Relaxed structures: PdCu3

In PdCu3, one Cu atom in 24 was replaced by Li, Fe or Pt. All runs used one cell of 32 atoms, in which the atoms and the lattice relaxed.

Li substituting for Cu in PdCu3 (Pm-3m), 1 in 24, relaxed in r2SCAN:
{"group": "P4/mmm", "cell": {"a": 7.321, "c": 7.395}, "sites": [["Cu", "1b", 0, 0, 0.5], ["Cu", "1c", 0.5, 0.5, 0], ["Cu", "1d", 0.5, 0.5, 0.5], ["Cu", "2e", 0, 0.5, 0.5], ["Cu", "2f", 0, 0.5, 0], ["Cu", "8s", 0, 0.2525, 0.2528], ["Cu", "8t", 0.2502, 0.5, 0.2488], ["Li", "1a", 0, 0, 0], ["Pd", "4j", 0.2475, 0.2475, 0], ["Pd", "4k", 0.2509, 0.2509, 0.5]]}

Li substituting for Cu in PdCu3 (Pm-3m), 1 in 24, relaxed in PBEsol:
{"group": "P4/mmm", "cell": {"a": 7.287, "c": 7.351}, "sites": [["Cu", "1b", 0, 0, 0.5], ["Cu", "1c", 0.5, 0.5, 0], ["Cu", "1d", 0.5, 0.5, 0.5], ["Cu", "2e", 0, 0.5, 0.5], ["Cu", "2f", 0, 0.5, 0], ["Cu", "8s", 0, 0.2522, 0.2525], ["Cu", "8t", 0.2501, 0.5, 0.2489], ["Li", "1a", 0, 0, 0], ["Pd", "4j", 0.2478, 0.2478, 0], ["Pd", "4k", 0.2508, 0.2508, 0.5]]}

Fe substituting for Cu in PdCu3 (Pm-3m), 1 in 24, spin-polarized, relaxed in r2SCAN:
{"group": "P4/mmm", "cell": {"a": 7.33, "c": 7.394}, "sites": [["Cu", "1b", 0, 0, 0.5], ["Cu", "1c", 0.5, 0.5, 0], ["Cu", "1d", 0.5, 0.5, 0.5], ["Cu", "2e", 0, 0.5, 0.5], ["Cu", "2f", 0, 0.5, 0], ["Cu", "8s", 0, 0.2508, 0.2525], ["Cu", "8t", 0.2507, 0.5, 0.2491], ["Fe", "1a", 0, 0, 0], ["Pd", "4j", 0.2482, 0.2482, 0], ["Pd", "4k", 0.2511, 0.2511, 0.5]]}

Fe substituting for Cu in PdCu3 (Pm-3m), 1 in 24, spin-polarized, relaxed in PBEsol:
{"group": "P4/mmm", "cell": {"a": 7.298, "c": 7.342}, "sites": [["Cu", "1b", 0, 0, 0.5], ["Cu", "1c", 0.5, 0.5, 0], ["Cu", "1d", 0.5, 0.5, 0.5], ["Cu", "2e", 0, 0.5, 0.5], ["Cu", "2f", 0, 0.5, 0], ["Cu", "8s", 0, 0.25, 0.2517], ["Cu", "8t", 0.2505, 0.5, 0.2491], ["Fe", "1a", 0, 0, 0], ["Pd", "4j", 0.2483, 0.2483, 0], ["Pd", "4k", 0.2509, 0.2509, 0.5]]}

Pt substituting for Cu in PdCu3 (Pm-3m), 1 in 24, relaxed in r2SCAN:
{"group": "P4/mmm", "cell": {"a": 7.441, "c": 7.239}, "sites": [["Cu", "1b", 0, 0, 0.5], ["Cu", "1c", 0.5, 0.5, 0], ["Cu", "1d", 0.5, 0.5, 0.5], ["Cu", "2e", 0, 0.5, 0.5], ["Cu", "2f", 0, 0.5, 0], ["Cu", "8s", 0, 0.2538, 0.2496], ["Cu", "8t", 0.2503, 0.5, 0.2526], ["Pd", "4j", 0.2567, 0.2567, 0], ["Pd", "4k", 0.2494, 0.2494, 0.5], ["Pt", "1a", 0, 0, 0]]}

Pt substituting for Cu in PdCu3 (Pm-3m), 1 in 24, relaxed in PBEsol:
{"group": "P4/mmm", "cell": {"a": 7.392, "c": 7.223}, "sites": [["Cu", "1b", 0, 0, 0.5], ["Cu", "1c", 0.5, 0.5, 0], ["Cu", "1d", 0.5, 0.5, 0.5], ["Cu", "2e", 0, 0.5, 0.5], ["Cu", "2f", 0, 0.5, 0], ["Cu", "8s", 0, 0.2536, 0.2499], ["Cu", "8t", 0.2505, 0.5, 0.2522], ["Pd", "4j", 0.2562, 0.2562, 0], ["Pd", "4k", 0.2497, 0.2497, 0.5], ["Pt", "1a", 0, 0, 0]]}
